Relaxed structures: Sn3Ge3Si2

In Sn3Ge3Si2, one Sn atom in 12 (next to 4 Si) was replaced by Ga, Tl or Pb. All runs used one cell of 32 atoms, in which the atoms and the lattice relaxed.

Sn3Ge3Si2 (Pmm2), relaxed in r2SCAN+rVV10:
{"group": "Pmm2", "cell": {"a": 4.17, "b": 4.21, "c": 11.922}, "sites": [["Ge", "1a", 0, 0, 0.4891], ["Ge", "1b", 0, 0.5, 0.375], ["Ge", "1c", 0.5, 0, 0.604], ["Si", "1a", 0, 0, 0.01], ["Si", "1d", 0.5, 0.5, 0.2649], ["Sn", "1b", 0, 0.5, 0.8851], ["Sn", "1c", 0.5, 0, 0.1382], ["Sn", "1d", 0.5, 0.5, 0.7338]]}

Sn3Ge3Si2 (Pmm2), relaxed in HSE06:
{"group": "Pmm2", "cell": {"a": 4.203, "b": 4.204, "c": 11.944}, "sites": [["Ge", "1a", 0, 0, 0.49], ["Ge", "1b", 0, 0.5, 0.374], ["Ge", "1c", 0.5, 0, 0.6045], ["Si", "1a", 0, 0, 0.0103], ["Si", "1d", 0.5, 0.5, 0.2643], ["Sn", "1b", 0, 0.5, 0.8845], ["Sn", "1c", 0.5, 0, 0.1367], ["Sn", "1d", 0.5, 0.5, 0.7357]]}

Sn3Ge3Si2 (Pmm2), relaxed in HSE12:
{"group": "Pmm2", "cell": {"a": 4.193, "b": 4.194, "c": 11.92}, "sites": [["Ge", "1a", 0, 0, 0.49], ["Ge", "1b", 0, 0.5, 0.3741], ["Ge", "1c", 0.5, 0, 0.6045], ["Si", "1a", 0, 0, 0.0102], ["Si", "1d", 0.5, 0.5, 0.2643], ["Sn", "1b", 0, 0.5, 0.8844], ["Sn", "1c", 0.5, 0, 0.1367], ["Sn", "1d", 0.5, 0.5, 0.7357]]}

Ga substituting for Sn (next to 4 Si) in Sn3Ge3Si2 (Pmm2), 1 in 12, relaxed in r2SCAN:
{"group": "Fmm2", "cell": {"a": 8.416, "b": 16.49, "c": 24.003}, "sites": [["Ga", "4a", 0, 0, 0.3039], ["Ge", "4a", 0, 0, 0.0737], ["Ge", "4a", 0, 0, 0.5735], ["Ge", "8c", 0, 0.1247, 0.6318], ["Ge", "8c", 0, 0.1251, 0.1317], ["Ge", "8c", 0, 0.25, 0.0735], ["Ge", "16e", 0.2496, 0.1236, 0.1891], ["Si", "8b", 0.25, 0.25, 0.2428], ["Si", "8c", 0, 0.1169, 0.3655], ["Si", "8c", 0, 0.1248, 0.8698], ["Si", "8d", 0.238, 0, 0.2463], ["Sn", "4a", 0, 0, 0.804], ["Sn", "8b", 0.25, 0.25, 0.0083], ["Sn", "8c", 0, 0.2483, 0.3062], ["Sn", "8d", 0.2497, 0, 0.0087], ["Sn", "16e", 0.2457, 0.1246, 0.4298]]}

Ga substituting for Sn (next to 4 Si) in Sn3Ge3Si2 (Pmm2), 1 in 12, relaxed in PBEsol:
{"group": "Fmm2", "cell": {"a": 8.413, "b": 16.433, "c": 23.926}, "sites": [["Ga", "4a", 0, 0, 0.3036], ["Ge", "4a", 0, 0, 0.0738], ["Ge", "4a", 0, 0, 0.5735], ["Ge", "8c", 0, 0.1247, 0.632], ["Ge", "8c", 0, 0.1252, 0.132], ["Ge", "8c", 0, 0.2499, 0.0735], ["Ge", "16e", 0.2498, 0.1235, 0.1891], ["Si", "8b", 0.25, 0.25, 0.243], ["Si", "8c", 0, 0.1166, 0.3653], ["Si", "8c", 0, 0.1246, 0.8698], ["Si", "8d", 0.2379, 0, 0.2464], ["Sn", "4a", 0, 0, 0.8037], ["Sn", "8b", 0.25, 0.25, 0.0083], ["Sn", "8c", 0, 0.2483, 0.3062], ["Sn", "8d", 0.2496, 0, 0.0088], ["Sn", "16e", 0.2454, 0.1246, 0.4296]]}

Ga substituting for Sn (next to 4 Si) in Sn3Ge3Si2 (Pmm2), 1 in 12, relaxed in r2SCAN+rVV10:
{"group": "Fmm2", "cell": {"a": 8.387, "b": 16.422, "c": 23.921}, "sites": [["Ga", "4a", 0, 0, 0.3038], ["Ge", "4a", 0, 0, 0.0738], ["Ge", "4a", 0, 0, 0.5736], ["Ge", "8c", 0, 0.1247, 0.6318], ["Ge", "8c", 0, 0.1251, 0.1317], ["Ge", "8c", 0, 0.25, 0.0735], ["Ge", "16e", 0.2496, 0.1236, 0.189], ["Si", "8b", 0.25, 0.25, 0.2428], ["Si", "8c", 0, 0.1167, 0.3655], ["Si", "8c", 0, 0.1247, 0.8699], ["Si", "8d", 0.2379, 0, 0.2462], ["Sn", "4a", 0, 0, 0.804], ["Sn", "8b", 0.25, 0.25, 0.0083], ["Sn", "8c", 0, 0.2483, 0.3062], ["Sn", "8d", 0.2497, 0, 0.0088], ["Sn", "16e", 0.2456, 0.1246, 0.4298]]}

Ga substituting for Sn (next to 4 Si) in Sn3Ge3Si2 (Pmm2), 1 in 12, relaxed in HSE06:
{"group": "Fmm2", "cell": {"a": 8.424, "b": 16.45, "c": 24.045}, "sites": [["Ga", "4a", 0, 0, 0.696], ["Ge", "4a", 0, 0, 0.4269], ["Ge", "4a", 0, 0, 0.9266], ["Ge", "8c", 0, 0.1247, 0.3682], ["Ge", "8c", 0, 0.1251, 0.8682], ["Ge", "8c", 0, 0.2499, 0.9268], ["Ge", "16e", 0.2498, 0.1236, 0.8109], ["Si", "8b", 0.25, 0.25, 0.2567], ["Si", "8c", 0, 0.1173, 0.634], ["Si", "8c", 0, 0.1247, 0.1301], ["Si", "8d", 0.2387, 0, 0.7536], ["Sn", "4a", 0, 0, 0.196], ["Sn", "8b", 0.25, 0.25, 0.4916], ["Sn", "8c", 0, 0.2483, 0.6937], ["Sn", "8d", 0.2497, 0, 0.9913], ["Sn", "16e", 0.246, 0.1247, 0.5705]]}

Tl substituting for Sn (next to 4 Si) in Sn3Ge3Si2 (Pmm2), 1 in 12, relaxed in r2SCAN:
{"group": "Fmm2", "cell": {"a": 8.446, "b": 16.594, "c": 24.17}, "sites": [["Ge", "4a", 0, 0, 0.0734], ["Ge", "4a", 0, 0, 0.5732], ["Ge", "8c", 0, 0.1249, 0.1313], ["Ge", "8c", 0, 0.1256, 0.6304], ["Ge", "8c", 0, 0.2496, 0.0735], ["Ge", "16e", 0.2484, 0.1244, 0.6878], ["Si", "8b", 0.25, 0.25, 0.2427], ["Si", "8c", 0, 0.1243, 0.8696], ["Si", "8c", 0, 0.1247, 0.3701], ["Si", "8d", 0.2495, 0, 0.2424], ["Sn", "4a", 0, 0, 0.8044], ["Sn", "8b", 0.25, 0.25, 0.0093], ["Sn", "8c", 0, 0.2496, 0.3061], ["Sn", "8d", 0.2498, 0, 0.0083], ["Sn", "16e", 0.2492, 0.1261, 0.4314], ["Tl", "4a", 0, 0, 0.3048]]}

Tl substituting for Sn (next to 4 Si) in Sn3Ge3Si2 (Pmm2), 1 in 12, relaxed in PBEsol:
{"group": "Fmm2", "cell": {"a": 8.446, "b": 16.534, "c": 24.097}, "sites": [["Ge", "4a", 0, 0, 0.4268], ["Ge", "4a", 0, 0, 0.9266], ["Ge", "8c", 0, 0.1248, 0.8684], ["Ge", "8c", 0, 0.1255, 0.3693], ["Ge", "8c", 0, 0.2496, 0.9263], ["Ge", "16e", 0.2484, 0.1244, 0.3121], ["Si", "8b", 0.25, 0.25, 0.2573], ["Si", "8c", 0, 0.1242, 0.1305], ["Si", "8c", 0, 0.1245, 0.6301], ["Si", "8d", 0.2491, 0, 0.7574], ["Sn", "4a", 0, 0, 0.196], ["Sn", "8b", 0.25, 0.25, 0.4905], ["Sn", "8c", 0, 0.2497, 0.6941], ["Sn", "8d", 0.2498, 0, 0.9917], ["Sn", "16e", 0.2491, 0.1262, 0.5689], ["Tl", "4a", 0, 0, 0.6954]]}

Tl substituting for Sn (next to 4 Si) in Sn3Ge3Si2 (Pmm2), 1 in 12, relaxed in r2SCAN+rVV10:
{"group": "Fmm2", "cell": {"a": 8.41, "b": 16.527, "c": 24.092}, "sites": [["Ge", "4a", 0, 0, 0.0735], ["Ge", "4a", 0, 0, 0.5732], ["Ge", "8c", 0, 0.1248, 0.1312], ["Ge", "8c", 0, 0.1256, 0.6304], ["Ge", "8c", 0, 0.2496, 0.0736], ["Ge", "16e", 0.2484, 0.1245, 0.6878], ["Si", "8b", 0.25, 0.25, 0.2426], ["Si", "8c", 0, 0.1243, 0.8696], ["Si", "8c", 0, 0.1246, 0.3701], ["Si", "8d", 0.2494, 0, 0.2423], ["Sn", "4a", 0, 0, 0.8044], ["Sn", "8b", 0.25, 0.25, 0.0094], ["Sn", "8c", 0, 0.2496, 0.3061], ["Sn", "8d", 0.2497, 0, 0.0083], ["Sn", "16e", 0.2492, 0.1261, 0.4315], ["Tl", "4a", 0, 0, 0.3049]]}

Pb substituting for Sn (next to 4 Si) in Sn3Ge3Si2 (Pmm2), 1 in 12, relaxed in r2SCAN:
{"group": "Fmm2", "cell": {"a": 8.464, "b": 16.77, "c": 23.982}, "sites": [["Ge", "4a", 0, 0, 0.0728], ["Ge", "4a", 0, 0, 0.5729], ["Ge", "8c", 0, 0.1249, 0.1304], ["Ge", "8c", 0, 0.1253, 0.6301], ["Ge", "8c", 0, 0.2499, 0.073], ["Ge", "16e", 0.2494, 0.1252, 0.6872], ["Pb", "4a", 0, 0, 0.3061], ["Si", "8b", 0.25, 0.25, 0.2426], ["Si", "8c", 0, 0.1247, 0.8699], ["Si", "8c", 0, 0.1276, 0.3714], ["Si", "8d", 0.2463, 0, 0.7415], ["Sn", "4a", 0, 0, 0.8058], ["Sn", "8b", 0.25, 0.25, 0.0084], ["Sn", "8c", 0, 0.2495, 0.8059], ["Sn", "8d", 0.2498, 0, 0.508], ["Sn", "16e", 0.249, 0.1254, 0.9328]]}

Pb substituting for Sn (next to 4 Si) in Sn3Ge3Si2 (Pmm2), 1 in 12, relaxed in PBEsol:
{"group": "Fmm2", "cell": {"a": 8.455, "b": 16.728, "c": 23.919}, "sites": [["Ge", "4a", 0, 0, 0.427], ["Ge", "4a", 0, 0, 0.9272], ["Ge", "8c", 0, 0.1249, 0.8695], ["Ge", "8c", 0, 0.1253, 0.3697], ["Ge", "8c", 0, 0.2499, 0.9269], ["Ge", "16e", 0.2495, 0.1252, 0.3127], ["Pb", "4a", 0, 0, 0.6939], ["Si", "8b", 0.25, 0.25, 0.2574], ["Si", "8c", 0, 0.1248, 0.1302], ["Si", "8c", 0, 0.1276, 0.6286], ["Si", "8d", 0.2463, 0, 0.2585], ["Sn", "4a", 0, 0, 0.1942], ["Sn", "8b", 0.25, 0.25, 0.4915], ["Sn", "8c", 0, 0.2495, 0.1942], ["Sn", "8d", 0.2498, 0, 0.4921], ["Sn", "16e", 0.249, 0.1255, 0.0674]]}

Pb substituting for Sn (next to 4 Si) in Sn3Ge3Si2 (Pmm2), 1 in 12, relaxed in r2SCAN+rVV10:
{"group": "Fmm2", "cell": {"a": 8.434, "b": 16.702, "c": 23.892}, "sites": [["Ge", "4a", 0, 0, 0.0729], ["Ge", "4a", 0, 0, 0.573], ["Ge", "8c", 0, 0.1249, 0.1304], ["Ge", "8c", 0, 0.1253, 0.6301], ["Ge", "8c", 0, 0.2499, 0.0731], ["Ge", "16e", 0.2495, 0.1252, 0.6871], ["Pb", "4a", 0, 0, 0.3061], ["Si", "8b", 0.25, 0.25, 0.2425], ["Si", "8c", 0, 0.1247, 0.8699], ["Si", "8c", 0, 0.1275, 0.3714], ["Si", "8d", 0.2463, 0, 0.7414], ["Sn", "4a", 0, 0, 0.8058], ["Sn", "8b", 0.25, 0.25, 0.0085], ["Sn", "8c", 0, 0.2495, 0.8059], ["Sn", "8d", 0.2498, 0, 0.5081], ["Sn", "16e", 0.249, 0.1254, 0.9328]]}

Pb substituting for Sn (next to 4 Si) in Sn3Ge3Si2 (Pmm2), 1 in 12, relaxed in HSE06:
{"group": "Fmm2", "cell": {"a": 8.44, "b": 16.809, "c": 23.923}, "sites": [["Ge", "4a", 0, 0, 0.0725], ["Ge", "4a", 0, 0, 0.5726], ["Ge", "8c", 0, 0.1249, 0.1301], ["Ge", "8c", 0, 0.1253, 0.6299], ["Ge", "8c", 0, 0.25, 0.5727], ["Ge", "16e", 0.2495, 0.1252, 0.6876], ["Pb", "4a", 0, 0, 0.3068], ["Si", "8b", 0.25, 0.25, 0.2429], ["Si", "8c", 0, 0.1247, 0.8698], ["Si", "8c", 0, 0.1274, 0.3712], ["Si", "8d", 0.2467, 0, 0.7419], ["Sn", "4a", 0, 0, 0.8064], ["Sn", "8b", 0.25, 0.25, 0.0077], ["Sn", "8c", 0, 0.2495, 0.8065], ["Sn", "8d", 0.2499, 0, 0.5072], ["Sn", "16e", 0.2491, 0.1254, 0.933]]}

Pb substituting for Sn (next to 4 Si) in Sn3Ge3Si2 (Pmm2), 1 in 12, relaxed in HSE12:
{"group": "Fmm2", "cell": {"a": 8.42, "b": 16.767, "c": 23.868}, "sites": [["Ge", "4a", 0, 0, 0.0725], ["Ge", "4a", 0, 0, 0.5725], ["Ge", "8c", 0, 0.1249, 0.1301], ["Ge", "8c", 0, 0.1252, 0.6299], ["Ge", "8c", 0, 0.25, 0.5727], ["Ge", "16e", 0.2495, 0.1252, 0.6875], ["Pb", "4a", 0, 0, 0.3068], ["Si", "8b", 0.25, 0.25, 0.2429], ["Si", "8c", 0, 0.1248, 0.8698], ["Si", "8c", 0, 0.1273, 0.3712], ["Si", "8d", 0.2468, 0, 0.7419], ["Sn", "4a", 0, 0, 0.8065], ["Sn", "8b", 0.25, 0.25, 0.0077], ["Sn", "8c", 0, 0.2495, 0.8064], ["Sn", "8d", 0.2499, 0, 0.5072], ["Sn", "16e", 0.2491, 0.1254, 0.933]]}
